Relaxed structures: TaAsBr

The amount of Ge in a sheet of TaAsBr was varied, by putting it in place of one As atom in cells of 36, 21 and 12 atoms. In each cell the atoms and the in-plane lattice relaxed.

A sheet of TaAsBr, relaxed in PBE:
3
Lattice="3.4937 0 0 -1.7468 3.0256 0 0 0 16.435" pbc="T T F"
As 1.747 1.009 6.503
Ta 0 0 8.075
Br 1.747 1.009 9.949

Ge substituting for As in a sheet of TaAsBr, 14.3% Ge, relaxed in PBE:
21
Lattice="-8.776 3.0401 0 1.7552 -9.1202 0 0 0 16.435" pbc="T T F"
As -0.013 -8.062 6.488
As -1.76 -4.972 6.455
As -7.101 -2.078 6.455
As 0.085 -2.07 6.455
As -3.465 -2.038 6.488
As -5.298 0.979 6.488
Ge -5.266 -5.067 6.791
Ta -3.293 -6.191 8.047
Ta -5.278 -2.797 8.047
Ta -0.205 -0.133 8.047
Ta -0.085 -6.06 8.087
Ta -1.696 -2.977 8.087
Ta -6.996 -0.083 8.087
Ta -3.51 0 8.108
Br -5.266 -5.067 9.705
Br -0.038 -8.084 9.965
Br -1.765 -5.019 9.985
Br -7.057 -2.059 9.985
Br -3.472 -2.005 9.965
Br 0.046 -2.042 9.985
Br -5.266 0.969 9.965

Ge substituting for As in a sheet of TaAsBr, 25% Ge, relaxed in PBE:
12
Lattice="6.6801 0 0 -3.3401 5.7852 0 0 0 16.435" pbc="T T F"
Ge 1.67 0.964 5.884
As 5.01 1.022 6.407
As -0.05 3.828 6.407
As 3.39 3.828 6.407
Ta -1.67 2.893 8.224
Ta 1.67 3.038 8.188
Ta 0.126 5.713 8.188
Ta 3.215 5.713 8.188
Br 1.67 0.964 9.915
Br 5.01 0.967 10.098
Br -0.003 3.855 10.098
Br 3.343 3.855 10.098
